Relaxed structures: Ni4As3Bi

A uniaxial stress strained Ni4As3Bi along [100]. Positive strain is tensile. Indices refer to the conventional cell of the ordered crystal (Pmm2). The atoms and the rest of the lattice relaxed, so that the only stress is the imposed one.

Ni4As3Bi (Pmm2), -0.5% uniaxial strain along [100], relaxed in PBE (VASP):
{"group": "Pmm2", "cell": {"a": 3.739, "b": 5.139, "c": 6.632}, "sites": [["As", "1a", 0, 0, 0.342], ["As", "1b", 0, 0.5, 0.6647], ["As", "1c", 0.5, 0, 0.8333], ["Bi", "1d", 0.5, 0.5, 0.1731], ["Ni", "2g", 0, 0.2411, 0.9685], ["Ni", "2h", 0.5, 0.2447, 0.525]]}

Ni4As3Bi (Pmm2), -1% uniaxial strain along [100], relaxed in PBE (VASP):
{"group": "Pmm2", "cell": {"a": 3.72, "b": 5.146, "c": 6.649}, "sites": [["As", "1a", 0, 0, 0.3417], ["As", "1b", 0, 0.5, 0.6655], ["As", "1c", 0.5, 0, 0.8323], ["Bi", "1d", 0.5, 0.5, 0.174], ["Ni", "2g", 0, 0.2412, 0.9683], ["Ni", "2h", 0.5, 0.2446, 0.5249]]}

Ni4As3Bi (Pmm2), -1.5% uniaxial strain along [100], relaxed in PBE (VASP):
{"group": "Pmm2", "cell": {"a": 3.701, "b": 5.152, "c": 6.668}, "sites": [["As", "1a", 0, 0, 0.3415], ["As", "1b", 0, 0.5, 0.6663], ["As", "1c", 0.5, 0, 0.8313], ["Bi", "1d", 0.5, 0.5, 0.175], ["Ni", "2g", 0, 0.2413, 0.9681], ["Ni", "2h", 0.5, 0.2445, 0.5248]]}

Ni4As3Bi (Pmm2), -1.5% uniaxial strain along [100], other dimensions held, relaxed in PBE (VASP):
{"group": "Pmm2", "cell": {"a": 3.701, "b": 5.131, "c": 6.614}, "sites": [["As", "1a", 0, 0, 0.3401], ["As", "1b", 0, 0.5, 0.6658], ["As", "1c", 0.5, 0, 0.8321], ["Bi", "1d", 0.5, 0.5, 0.1743], ["Ni", "2g", 0, 0.2409, 0.9696], ["Ni", "2h", 0.5, 0.2445, 0.5243]]}
